Relaxed structures from a DFT study of Re on Zr's site in ZrO2 (P42/nmc)

They can include metastable forms and reference structures, such as a clean host or a free molecule. Learned potentials proposed many of the starting structures, and made any amorphous part.

A periodic cell (O40ReZr19, charge +1, net moment 2 μB), relaxed in HSE06:
60
Lattice="3.6008 7.2017 -5.2272 3.6008 7.2017 5.2272 7.2017 -3.6008 -5.2272" pbc="T T T"
O 9.934 2.794 -8.119
O 8.077 4.465 -7.566
Zr 6.301 4.492 -6.558
Zr 9.908 4.49 -6.52
O 6.293 2.73 -5.495
O 9.917 2.668 -5.495
O 6.29 6.267 -5.515
O 9.911 6.314 -5.489
O 13.469 9.93 -5.505
O 8.037 0.903 -4.964
O 4.388 4.477 -4.964
O 8.171 4.496 -4.966
O 11.799 8.069 -4.952
O 8.061 8.102 -4.925
Zr 8.113 -0.89 -3.93
Zr 4.511 2.692 -3.917
Zr 8.104 2.701 -3.919
Zr 4.512 6.274 -3.935
Zr 8.091 6.285 -3.929
Zr 11.677 6.293 -3.905
Zr 8.097 9.929 -3.932
Zr 11.705 9.9 -3.924
O 6.328 -1.019 -2.879
O 9.903 2.628 -2.883
O 2.701 2.654 -2.92
O 6.303 2.769 -2.883
O 6.302 6.25 -2.882
O 9.876 6.415 -2.88
O 9.875 9.805 -2.892
O 6.303 9.956 -2.886
O 8.07 0.896 -2.35
O 4.487 4.502 -2.353
O 8.123 11.7 -2.353
O 4.54 0.882 -2.331
O 8.139 4.502 -2.35
O 4.654 8.1 -2.274
O 7.952 8.104 -2.274
O 11.733 8.134 -2.34
Zr 2.7 0.898 -1.313
Zr 6.313 0.894 -1.286
Zr 2.706 4.508 -1.332
Zr 6.315 4.497 -1.33
Zr 9.896 4.504 -1.285
Re 6.302 8.097 -1.294
Zr 9.902 8.111 -1.294
Zr 6.296 11.706 -1.331
O 2.718 2.732 -0.287
O 6.341 2.669 -0.279
O 9.898 6.287 -0.263
O 6.305 6.44 -0.341
O 6.304 9.759 -0.344
O 0.944 0.898 0.302
O 4.619 4.522 0.261
O 8.011 4.529 0.276
O 4.473 8.102 0.262
O 8.134 8.099 0.261
Zr 4.494 6.306 1.312
Zr 8.131 6.305 1.319
O 6.306 6.344 2.307
O 4.466 8.115 2.896

A periodic cell (O40ReZr19, net moment 1 μB), relaxed in HSE06:
60
Lattice="3.6008 7.2017 -5.2272 3.6008 7.2017 5.2272 7.2017 -3.6008 -5.2272" pbc="T T T"
O 9.915 2.757 -8.131
O 8.092 4.483 -7.554
Zr 6.312 4.506 -6.541
Zr 9.935 4.501 -6.548
O 6.299 2.72 -5.514
O 9.915 2.689 -5.515
O 6.296 6.293 -5.493
O 9.91 6.319 -5.524
O 13.481 9.926 -5.513
O 8.078 8.104 -4.953
O 8.08 0.902 -4.942
O 4.444 4.506 -4.933
O 8.131 4.506 -4.942
O 11.777 8.084 -4.941
Zr 8.119 -0.895 -3.92
Zr 4.49 2.693 -3.942
Zr 8.105 2.704 -3.912
Zr 4.523 6.317 -3.901
Zr 8.089 6.301 -3.919
Zr 11.705 6.291 -3.93
Zr 8.086 9.894 -3.897
Zr 11.707 9.906 -3.925
O 6.318 -0.97 -2.911
O 2.703 2.68 -2.892
O 6.298 2.734 -2.904
O 9.912 2.673 -2.904
O 6.321 6.267 -2.85
O 9.891 6.378 -2.911
O 6.287 9.942 -2.853
O 9.898 9.852 -2.905
O 4.522 0.892 -2.351
O 8.088 0.906 -2.329
O 4.493 4.507 -2.323
O 8.125 4.503 -2.33
O 4.586 8.051 -2.33
O 11.72 8.127 -2.327
O 8.024 8.159 -2.333
O 8.12 11.703 -2.323
Zr 2.703 0.902 -1.313
Zr 6.308 0.913 -1.305
Zr 2.697 4.504 -1.315
Zr 6.304 4.527 -1.297
Zr 9.907 4.493 -1.305
Re 6.306 8.108 -1.301
Zr 9.877 8.111 -1.319
Zr 6.31 11.686 -1.299
O 2.715 2.716 -0.268
O 6.332 2.682 -0.286
O 9.905 6.291 -0.298
O 6.256 6.384 -0.286
O 6.355 9.829 -0.287
O 4.473 8.118 0.236
O 8.138 8.091 0.235
O 0.929 0.906 0.277
O 4.566 4.504 0.293
O 8.036 4.526 0.286
Zr 4.52 6.314 1.289
Zr 8.107 6.318 1.296
O 6.309 6.33 2.336
O 4.488 8.119 2.877

A periodic cell (O40ReZr19, charge -1), relaxed in HSE06:
60
Lattice="3.6008 7.2017 -5.2272 3.6008 7.2017 5.2272 7.2017 -3.6008 -5.2272" pbc="T T T"
O 9.909 2.708 -8.138
O 8.108 4.492 -7.549
Zr 9.956 4.507 -6.57
Zr 6.328 4.502 -6.522
O 6.31 2.696 -5.534
O 9.896 2.7 -5.533
O 6.299 6.309 -5.48
O 9.904 6.311 -5.549
O 13.494 9.897 -5.524
O 8.099 8.103 -4.979
O 8.119 0.892 -4.924
O 4.494 4.5 -4.915
O 8.085 4.507 -4.924
O 11.711 8.095 -4.933
Zr 8.118 -0.92 -3.909
Zr 4.484 2.685 -3.936
Zr 8.104 2.7 -3.919
Zr 4.522 6.321 -3.895
Zr 8.09 6.317 -3.906
Zr 11.726 6.279 -3.947
Zr 8.084 9.878 -3.895
Zr 11.707 9.9 -3.921
O 6.305 -0.909 -2.93
O 2.699 2.695 -2.867
O 6.294 2.688 -2.92
O 9.914 2.715 -2.922
O 9.904 6.305 -2.931
O 9.9 9.894 -2.91
O 6.305 6.254 -2.842
O 6.301 9.947 -2.841
O 4.498 0.895 -2.364
O 4.526 8.098 -2.407
O 8.083 8.101 -2.407
O 8.107 0.911 -2.31
O 4.49 4.498 -2.295
O 8.103 4.49 -2.311
O 11.7 8.111 -2.322
O 8.118 11.703 -2.297
Zr 2.704 0.899 -1.312
Zr 6.303 0.918 -1.323
Zr 2.679 4.498 -1.298
Zr 6.296 4.548 -1.281
Zr 9.907 4.479 -1.324
Re 6.304 8.099 -1.305
Zr 9.853 8.09 -1.34
Zr 6.314 11.652 -1.279
O 2.706 2.692 -0.253
O 6.315 2.701 -0.293
O 9.903 6.288 -0.321
O 6.306 6.319 -0.212
O 6.302 9.881 -0.211
O 0.904 0.896 0.249
O 4.462 8.098 0.222
O 8.145 8.103 0.223
O 4.511 4.499 0.312
O 8.096 4.502 0.294
Zr 4.524 6.314 1.293
Zr 8.085 6.318 1.278
O 6.309 6.305 2.36
O 4.512 8.104 2.863

A periodic cell (O40ReZr19, charge +3), relaxed in DD-RSH-CAM:
60
Lattice="3.6008 7.2017 -5.2272 3.6008 7.2017 5.2272 7.2017 -3.6008 -5.2272" pbc="T T T"
O 9.976 2.881 -8.107
O 10 6.074 -8.021
O 8.005 4.448 -7.597
Zr 6.23 4.463 -6.527
Zr 9.745 4.452 -6.55
O 6.263 6.27 -5.564
O 6.169 2.671 -5.475
O 10.033 2.727 -5.474
O 13.434 9.952 -5.5
O 9.949 6.197 -5.391
O 8.086 0.966 -5.04
O 8.118 4.433 -5.041
O 4.365 4.47 -5.047
O 11.778 8.042 -4.96
O 8.085 8.071 -4.801
Zr 8.141 -0.8 -3.959
Zr 4.516 6.219 -4.004
Zr 8.066 6.199 -3.961
Zr 11.705 9.903 -3.972
Zr 8.091 9.986 -4.004
Zr 4.507 2.737 -3.879
Zr 8.105 2.7 -3.868
Zr 11.628 6.321 -3.798
O 6.296 5.966 -3.04
O 6.31 10.241 -3.04
O 2.694 2.61 -2.933
O 9.902 2.566 -2.889
O 6.306 2.834 -2.889
O 9.833 9.725 -2.879
O 9.808 6.531 -2.794
O 7.995 0.937 -2.376
O 4.445 4.452 -2.414
O 8.213 4.465 -2.378
O 11.805 8.158 -2.371
O 8.162 11.752 -2.413
O 4.608 0.832 -2.232
O 4.932 8.113 -2.065
O 7.675 8.097 -2.058
Zr 6.326 4.424 -1.437
Zr 6.282 11.782 -1.436
Zr 2.702 0.9 -1.349
Zr 2.776 4.536 -1.299
Zr 10.065 8.151 -1.325
Zr 6.343 0.815 -1.163
Zr 9.864 4.588 -1.163
Re 6.301 8.102 -0.985
O 6.265 6.4 -0.422
O 6.33 9.805 -0.419
O 2.742 2.73 -0.336
O 6.372 2.653 -0.274
O 9.854 6.408 -0.163
O 4.636 4.531 0.179
O 8.026 4.564 0.266
O 0.917 0.932 0.424
O 4.777 8.123 0.455
O 7.815 8.081 0.46
Zr 4.499 6.265 1.346
Zr 8.181 6.283 1.432
O 6.31 6.393 2.293
O 4.397 8.171 2.995

A periodic cell (O40ReZr19, charge +2, net moment 1 μB), relaxed in DD-RSH-CAM:
60
Lattice="3.6008 7.2017 -5.2272 3.6008 7.2017 5.2272 7.2017 -3.6008 -5.2272" pbc="T T T"
O 9.96 2.832 -8.098
O 8.072 4.477 -7.557
Zr 6.295 4.476 -6.538
Zr 9.889 4.472 -6.504
O 6.287 6.276 -5.568
O 6.234 2.717 -5.471
O 9.971 2.683 -5.471
O 13.436 9.951 -5.492
O 9.926 6.262 -5.414
O 8.047 0.938 -4.983
O 4.357 4.47 -5
O 8.157 4.463 -4.985
O 11.792 8.049 -4.93
O 8.079 8.093 -4.852
Zr 4.508 6.238 -3.973
Zr 8.097 9.966 -3.97
Zr 8.154 -0.841 -3.945
Zr 4.51 2.723 -3.882
Zr 8.103 2.7 -3.879
Zr 8.051 6.239 -3.945
Zr 11.705 9.903 -3.934
Zr 11.601 6.316 -3.815
O 2.679 2.588 -2.965
O 6.283 5.964 -3.028
O 6.321 10.243 -3.028
O 9.908 2.59 -2.879
O 6.298 2.812 -2.879
O 9.849 9.773 -2.87
O 6.406 -1.079 -2.807
O 9.8 6.483 -2.808
O 4.431 4.426 -2.366
O 8.176 11.779 -2.366
O 4.597 0.858 -2.269
O 8.025 0.951 -2.337
O 8.183 4.453 -2.339
O 11.737 8.128 -2.33
O 4.827 8.095 -2.149
O 7.779 8.114 -2.145
Zr 2.7 0.899 -1.361
Zr 6.307 4.421 -1.406
Zr 6.301 11.785 -1.406
Zr 2.71 4.524 -1.31
Zr 9.921 8.131 -1.277
Zr 6.338 0.849 -1.196
Zr 9.87 4.553 -1.196
Re 6.302 8.102 -1.04
O 6.27 6.419 -0.419
O 6.328 9.785 -0.418
O 2.719 2.725 -0.34
O 6.37 2.653 -0.264
O 9.88 6.342 -0.186
O 4.643 4.532 0.227
O 8.011 4.556 0.296
O 0.924 0.91 0.375
O 4.577 8.119 0.35
O 8.02 8.085 0.353
Zr 4.497 6.28 1.345
Zr 8.207 6.287 1.412
O 6.327 6.417 2.261
O 4.408 8.146 2.958

A periodic cell (O40ReZr19, charge +1, net moment 2 μB), relaxed in DD-RSH-CAM:
60
Lattice="3.6008 7.2017 -5.2272 3.6008 7.2017 5.2272 7.2017 -3.6008 -5.2272" pbc="T T T"
O 9.936 2.797 -8.133
O 8.078 4.464 -7.555
Zr 6.303 4.49 -6.558
Zr 9.905 4.491 -6.516
O 6.292 2.729 -5.511
O 9.916 2.67 -5.511
O 6.288 6.266 -5.528
O 9.91 6.313 -5.503
O 13.468 9.929 -5.518
O 8.037 0.904 -4.952
O 4.383 4.472 -4.956
O 8.17 4.495 -4.951
O 8.062 8.102 -4.911
O 11.802 8.069 -4.939
Zr 8.12 -0.885 -3.931
Zr 4.516 2.689 -3.917
Zr 8.104 2.698 -3.922
Zr 4.514 6.267 -3.935
Zr 8.089 6.285 -3.931
Zr 11.669 6.292 -3.908
Zr 8.091 9.932 -3.937
Zr 11.704 9.9 -3.923
O 6.336 -1.023 -2.889
O 9.902 2.63 -2.895
O 2.698 2.654 -2.934
O 6.305 2.768 -2.896
O 6.303 6.231 -2.902
O 9.872 6.42 -2.888
O 9.872 9.802 -2.906
O 6.304 9.975 -2.906
O 4.539 0.88 -2.318
O 8.069 0.897 -2.334
O 4.484 4.499 -2.341
O 8.137 4.501 -2.334
O 4.665 8.099 -2.261
O 7.943 8.104 -2.26
O 11.731 8.134 -2.328
O 8.125 11.702 -2.341
Zr 2.705 0.899 -1.31
Zr 6.311 0.894 -1.282
Zr 2.705 4.509 -1.33
Zr 6.31 4.492 -1.335
Zr 9.896 4.504 -1.283
Re 6.304 8.099 -1.291
Zr 9.905 8.11 -1.288
Zr 6.295 11.707 -1.336
O 6.306 6.449 -0.353
O 6.305 9.751 -0.354
O 2.719 2.732 -0.303
O 6.343 2.671 -0.291
O 9.901 6.286 -0.275
O 0.944 0.896 0.316
O 4.623 4.527 0.271
O 8.007 4.531 0.288
O 4.459 8.102 0.281
O 8.149 8.098 0.281
Zr 4.489 6.309 1.31
Zr 8.139 6.308 1.321
O 6.307 6.344 2.294
O 4.469 8.117 2.91

A periodic cell (O40ReZr19, net moment 1 μB), relaxed in DD-RSH-CAM:
60
Lattice="3.6008 7.2017 -5.2272 3.6008 7.2017 5.2272 7.2017 -3.6008 -5.2272" pbc="T T T"
O 9.917 2.758 -8.144
O 8.095 4.482 -7.542
Zr 6.316 4.504 -6.538
Zr 9.934 4.502 -6.544
O 6.298 2.718 -5.53
O 9.915 2.69 -5.53
O 6.296 6.294 -5.508
O 9.91 6.321 -5.54
O 13.479 9.924 -5.526
O 8.082 0.903 -4.929
O 4.442 4.503 -4.922
O 8.129 4.505 -4.929
O 8.078 8.106 -4.937
O 11.777 8.082 -4.93
Zr 8.122 -0.891 -3.925
Zr 4.495 2.692 -3.941
Zr 8.106 2.704 -3.913
Zr 4.526 6.312 -3.899
Zr 8.089 6.298 -3.924
Zr 11.696 6.292 -3.926
Zr 8.084 9.898 -3.9
Zr 11.706 9.905 -3.925
O 6.325 -0.972 -2.921
O 2.7 2.679 -2.908
O 6.299 2.73 -2.918
O 9.913 2.678 -2.918
O 6.322 6.247 -2.869
O 9.885 6.38 -2.921
O 9.895 9.851 -2.917
O 6.288 9.963 -2.87
O 4.518 0.889 -2.338
O 8.088 0.909 -2.314
O 4.489 4.508 -2.307
O 8.124 4.5 -2.314
O 4.591 8.052 -2.32
O 11.718 8.128 -2.315
O 8.02 8.159 -2.32
O 8.123 11.702 -2.307
Zr 2.705 0.904 -1.31
Zr 6.304 0.917 -1.307
Zr 2.695 4.505 -1.312
Zr 6.302 4.524 -1.302
Zr 9.909 4.492 -1.308
Re 6.305 8.106 -1.299
Zr 9.879 8.109 -1.317
Zr 6.31 11.688 -1.302
O 2.714 2.715 -0.281
O 6.336 2.685 -0.299
O 9.905 6.289 -0.312
O 6.258 6.387 -0.296
O 6.355 9.825 -0.296
O 0.93 0.903 0.291
O 4.568 4.507 0.306
O 8.034 4.528 0.298
O 4.455 8.121 0.254
O 8.156 8.09 0.253
Zr 4.515 6.316 1.286
Zr 8.114 6.318 1.301
O 6.308 6.33 2.32
O 4.493 8.12 2.89

A periodic cell (O40ReZr19, charge -1), relaxed in DD-RSH-CAM:
60
Lattice="3.6008 7.2017 -5.2272 3.6008 7.2017 5.2272 7.2017 -3.6008 -5.2272" pbc="T T T"
O 9.909 2.707 -8.152
O 8.109 4.492 -7.535
Zr 9.957 4.506 -6.57
Zr 6.329 4.504 -6.522
O 9.904 6.311 -5.564
O 6.311 2.697 -5.548
O 9.895 2.699 -5.547
O 6.299 6.31 -5.493
O 13.494 9.896 -5.537
O 8.097 8.103 -4.966
O 8.12 0.891 -4.909
O 4.495 4.501 -4.901
O 8.084 4.507 -4.909
O 11.71 8.096 -4.919
Zr 8.118 -0.921 -3.907
Zr 4.483 2.685 -3.937
Zr 8.104 2.7 -3.918
Zr 4.522 6.321 -3.894
Zr 8.09 6.318 -3.905
Zr 11.727 6.279 -3.948
Zr 8.084 9.878 -3.893
Zr 11.707 9.9 -3.921
O 6.304 -0.908 -2.944
O 2.699 2.693 -2.88
O 6.293 2.686 -2.934
O 9.915 2.716 -2.937
O 6.305 6.247 -2.858
O 9.905 6.305 -2.946
O 9.901 9.895 -2.924
O 6.301 9.954 -2.857
O 4.497 0.896 -2.351
O 4.522 8.098 -2.397
O 8.087 8.101 -2.398
O 8.106 0.912 -2.296
O 4.49 4.498 -2.28
O 8.105 4.489 -2.297
O 11.699 8.111 -2.308
O 8.118 11.704 -2.281
Zr 2.703 0.899 -1.313
Zr 6.303 0.92 -1.323
Zr 2.678 4.497 -1.298
Zr 6.297 4.549 -1.281
Zr 9.908 4.478 -1.325
Re 6.304 8.099 -1.305
Zr 9.852 8.091 -1.34
Zr 6.313 11.651 -1.278
O 2.706 2.691 -0.266
O 6.315 2.702 -0.307
O 9.903 6.287 -0.336
O 6.306 6.314 -0.221
O 6.302 9.885 -0.22
O 4.454 8.098 0.237
O 8.152 8.103 0.238
O 0.905 0.896 0.262
O 4.511 4.498 0.327
O 8.097 4.502 0.307
Zr 4.526 6.315 1.292
Zr 8.084 6.318 1.276
O 6.309 6.306 2.347
O 4.512 8.104 2.876
